Relaxed structures: CuBiS2

In CuBiS2, every Cu atom was replaced by Li, Na or Au. Each began in the structure of CuBiS2, and the atoms and the lattice relaxed within its symmetry.

CuBiS2 (R-3m), relaxed in WC (GPAW):
{"group": "R-3m", "cell": {"a": 4.164, "c": 21.348}, "sites": [["Bi", "3a", 0, 0, 0], ["Cu", "3b", 0, 0, 0.5], ["S", "6c", 0, 0, 0.4014]]}

CuBiS2 (R-3m), relaxed in SCAN+rVV10 (VASP):
{"group": "R-3m", "cell": {"a": 4.151, "c": 21.443}, "sites": [["Bi", "3a", 0, 0, 0], ["Cu", "3b", 0, 0, 0.5], ["S", "6c", 0, 0, 0.4022]]}

CuBiS2 (R-3m), relaxed in r2SCAN+D4 (our DFT code):
{"group": "R-3m", "cell": {"a": 4.16, "c": 21.439}, "sites": [["Bi", "3a", 0, 0, 0], ["Cu", "3b", 0, 0, 0.5], ["S", "6c", 0, 0, 0.402]]}

LiBiS2 (R-3m), unstable to distortion according to a learned potential, relaxed in r2SCAN (our DFT code):
{"group": "R-3m", "cell": {"a": 4.138, "c": 22.648}, "sites": [["Bi", "3a", 0, 0, 0], ["Li", "3b", 0, 0, 0.5], ["S", "6c", 0, 0, 0.4003]]}

LiBiS2 (R-3m), unstable to distortion according to a learned potential, relaxed in PBEsol (our DFT code):
{"group": "R-3m", "cell": {"a": 4.102, "c": 22.564}, "sites": [["Bi", "3a", 0, 0, 0], ["Li", "3b", 0, 0, 0.5], ["S", "6c", 0, 0, 0.4002]]}

LiBiS2 (R-3m), unstable to distortion according to a learned potential, relaxed in WC (GPAW):
{"group": "R-3m", "cell": {"a": 4.104, "c": 22.706}, "sites": [["Bi", "3a", 0, 0, 0], ["Li", "3b", 0, 0, 0.5], ["S", "6c", 0, 0, 0.3999]]}

LiBiS2 (R-3m), unstable to distortion according to a learned potential, relaxed in SCAN+rVV10 (VASP):
{"group": "R-3m", "cell": {"a": 4.103, "c": 22.68}, "sites": [["Bi", "3a", 0, 0, 0], ["Li", "3b", 0, 0, 0.5], ["S", "6c", 0, 0, 0.4007]]}

LiBiS2 (R-3m), unstable to distortion according to a learned potential, relaxed in r2SCAN+D4 (our DFT code):
{"group": "R-3m", "cell": {"a": 4.115, "c": 22.614}, "sites": [["Bi", "3a", 0, 0, 0], ["Li", "3b", 0, 0, 0.5], ["S", "6c", 0, 0, 0.4006]]}

NaBiS2 (R-3m), unstable to distortion according to a learned potential, relaxed in r2SCAN (our DFT code):
{"group": "R-3m", "cell": {"a": 4.15, "c": 24.528}, "sites": [["Bi", "3a", 0, 0, 0], ["Na", "3b", 0, 0, 0.5], ["S", "6c", 0, 0, 0.3952]]}

NaBiS2 (R-3m), unstable to distortion according to a learned potential, relaxed in PBEsol (our DFT code):
{"group": "R-3m", "cell": {"a": 4.116, "c": 24.423}, "sites": [["Bi", "3a", 0, 0, 0], ["Na", "3b", 0, 0, 0.5], ["S", "6c", 0, 0, 0.3952]]}

NaBiS2 (R-3m), unstable to distortion according to a learned potential, relaxed in WC (GPAW):
{"group": "R-3m", "cell": {"a": 4.117, "c": 24.481}, "sites": [["Bi", "3a", 0, 0, 0], ["Na", "3b", 0, 0, 0.5], ["S", "6c", 0, 0, 0.3951]]}

NaBiS2 (R-3m), unstable to distortion according to a learned potential, relaxed in SCAN+rVV10 (VASP):
{"group": "R-3m", "cell": {"a": 4.114, "c": 24.528}, "sites": [["Bi", "3a", 0, 0, 0], ["Na", "3b", 0, 0, 0.5], ["S", "6c", 0, 0, 0.3958]]}

NaBiS2 (R-3m), unstable to distortion according to a learned potential, relaxed in r2SCAN+D4 (our DFT code):
{"group": "R-3m", "cell": {"a": 4.127, "c": 24.496}, "sites": [["Bi", "3a", 0, 0, 0], ["Na", "3b", 0, 0, 0.5], ["S", "6c", 0, 0, 0.3955]]}

AuBiS2 (R-3m), relaxed in r2SCAN (our DFT code):
{"group": "R-3m", "cell": {"a": 4.219, "c": 22.263}, "sites": [["Au", "3b", 0, 0, 0.5], ["Bi", "3a", 0, 0, 0], ["S", "6c", 0, 0, 0.398]]}

AuBiS2 (R-3m), relaxed in PBEsol (our DFT code):
{"group": "R-3m", "cell": {"a": 4.203, "c": 22.053}, "sites": [["Au", "3b", 0, 0, 0.5], ["Bi", "3a", 0, 0, 0], ["S", "6c", 0, 0, 0.3978]]}

AuBiS2 (R-3m), relaxed in WC (GPAW):
{"group": "R-3m", "cell": {"a": 4.197, "c": 22.208}, "sites": [["Au", "3b", 0, 0, 0.5], ["Bi", "3a", 0, 0, 0], ["S", "6c", 0, 0, 0.3976]]}

AuBiS2 (R-3m), relaxed in SCAN+rVV10 (VASP):
{"group": "R-3m", "cell": {"a": 4.189, "c": 22.115}, "sites": [["Au", "3b", 0, 0, 0.5], ["Bi", "3a", 0, 0, 0], ["S", "6c", 0, 0, 0.3988]]}

AuBiS2 (R-3m), relaxed in r2SCAN+D4 (our DFT code):
{"group": "R-3m", "cell": {"a": 4.182, "c": 22.307}, "sites": [["Au", "3b", 0, 0, 0.5], ["Bi", "3a", 0, 0, 0], ["S", "6c", 0, 0, 0.3984]]}

NaBiS2 (R-3m), held on the lattice of CuBiS2, relaxed in r2SCAN (our DFT code):
{"group": "R-3m", "cell": {"a": 4.193, "c": 21.417}, "sites": [["Bi", "3a", 0, 0, 0], ["Na", "3b", 0, 0, 0.5], ["S", "6c", 0, 0, 0.3916]]}

NaBiS2 (R-3m), held on the lattice of CuBiS2, relaxed in PBEsol (our DFT code):
{"group": "R-3m", "cell": {"a": 4.172, "c": 21.251}, "sites": [["Bi", "3a", 0, 0, 0], ["Na", "3b", 0, 0, 0.5], ["S", "6c", 0, 0, 0.3911]]}

NaBiS2 (R-3m), held on the lattice of CuBiS2, relaxed in WC (GPAW):
{"group": "R-3m", "cell": {"a": 4.164, "c": 21.348}, "sites": [["Bi", "3a", 0, 0, 0], ["Na", "3b", 0, 0, 0.5], ["S", "6c", 0, 0, 0.3913]]}

NaBiS2 (R-3m), held on the lattice of CuBiS2, relaxed in SCAN+rVV10 (VASP):
{"group": "R-3m", "cell": {"a": 4.15, "c": 21.445}, "sites": [["Bi", "3a", 0, 0, 0], ["Na", "3b", 0, 0, 0.5], ["S", "6c", 0, 0, 0.3923]]}

NaBiS2 (R-3m), held on the lattice of CuBiS2, relaxed in r2SCAN+D4 (our DFT code):
{"group": "R-3m", "cell": {"a": 4.16, "c": 21.438}, "sites": [["Bi", "3a", 0, 0, 0], ["Na", "3b", 0, 0, 0.5], ["S", "6c", 0, 0, 0.3922]]}
